Relaxed structures: MgZnSSe

In MgZnSSe, every Zn atom was replaced by Mn or Cd. Each began in the structure of MgZnSSe, and the atoms and the lattice relaxed within its symmetry.

MgMnSSe (Pmm2), held on the lattice of MgZnSSe, spin-polarized, relaxed in PBE (Quantum ESPRESSO):
{"group": "Pmm2", "cell": {"a": 4.017, "b": 4.052, "c": 5.724}, "sites": [["Mg", "1d", 0.5, 0.5, 0.516], ["Mn", "1a", 0, 0, 0.9851], ["S", "1c", 0.5, 0, 0.7548], ["Se", "1b", 0, 0.5, 0.2441]]}
